Crystal record: C10H8ClP3 (P-1)

This crystal was modelled from C10H8ClN3 (P-1) by replacing N by P.

How was it computed?
Structure relaxed by r2SCAN+D3(BJ) in our DFT code. Relaxed separately: the hybrid HSE06+D3(BJ) (our DFT code).

Computing times, on virtual CPUs of a shared AMD EPYC server
Method | k-points | One run
r2SCAN+D3(BJ) (our DFT code) | 6×2×2 | 58 s on 2 CPUs
r2SCAN+rVV10 (VASP) | 6×2×2 | not given
mBEEF (VASP) | 6×2×2 | not given
DSH (VASP) | 3×1×1 | not given
HSE06+D3(BJ) (our DFT code) | 5×2×2 | 1.7 min on 2 CPUs
One run is the wall time to compute the 44-atom cell from scratch, at fixed geometry with those k-points, plus any analysis of its bands, orbitals and charges, which differs between methods. One run of DSH (VASP) leaves out the run for its permittivity. Semilocal runs correct the energies, forces and stresses of HSE06+D3(BJ) (our DFT code) for a coarse k-mesh, and a single run's time leaves them out.

An atom moved by 2.2 Å as the cell relaxed, so its bonds may not be those that it was built with. The cell's proportions changed by 53% as it relaxed. The formation energy's elemental references include diamond-cubic C and orthorhombic P. HSE06+D3(BJ) (our DFT code): In tests on layered crystals, this functional made a layer's own lattice about 1% too small, and put the layers about 3% too close. The HSE06+D3(BJ) k-mesh is coarse, which can put its gap about 0.05 eV off.

What does the calculation predict?
Property | Method and value
Band gap (eV) | r2SCAN+D3(BJ) gives 2.02, HSE06+D3(BJ) gives 2.57
Formation energy (eV/atom) | r2SCAN+D3(BJ) gives 0.057, HSE06+D3(BJ) gives 0.106
Volume per atom (Å³) | r2SCAN+D3(BJ) gives 12.96, HSE06+D3(BJ) gives 12.82
Bulk modulus (GPa) | HSE06+D3(BJ) gives 9

In r2SCAN+D3(BJ) the gap is direct; the valence edge is mainly P p and C p; the conduction edge is mainly C p and P p. The hybrid DSH in the program VASP disagrees on the band gap, giving 3.83 eV. LDA in the program VASP has no result, as it relaxes the crystal to another structure. The machine-learned potential SevenNet-l3i5+D3(BJ) has no result, as it relaxes the crystal to another structure.

What is known of its stability?
At 0 K, r2SCAN+D3(BJ) finds it unstable, with imaginary vibration at the zone centre (down to 25i cm⁻¹). In r2SCAN+D3(BJ) it is unstable against its elements.

Where are the atoms?
data_C10H8ClP3
_symmetry_space_group_name_H-M 'P-1'
_symmetry_Int_Tables_number 2
_cell_length_a 4.196
_cell_length_b 11.736
_cell_length_c 12.327
_cell_angle_alpha 71.75
_cell_angle_beta 81.67
_cell_angle_gamma 88.32
loop_
_atom_site_label
_atom_site_fract_x
_atom_site_fract_y
_atom_site_fract_z
H1 0.063 0.5461 0.5602
H2 0.0553 0.203 0.3876
H3 0.2329 0.1524 0.2102
H4 0.7048 0.4461 0.0198
H5 0.5165 0.4969 0.1995
H6 0.6815 0.0443 0.3028
H7 0.5555 0.0113 0.1314
H8 0.3032 0.8334 0.1267
C1 0.7734 0.3543 0.3064
C2 0.0266 0.7433 0.6918
C3 0.0752 0.2273 0.2084
C4 0.977 0.2967 0.1056
C5 0.7776 0.3939 0.1011
C6 0.6753 0.4219 0.202
C7 0.6249 0.2715 0.5584
C8 0.4196 0.0426 0.6888
C9 0.4958 0.0615 0.7877
C10 0.3612 0.8347 0.2093
P1 0.6404 0.4043 0.4322
P2 0.2542 0.704 0.3209
P3 0.4607 0.1405 0.5501
Cl1 0.1149 0.2622 0.9799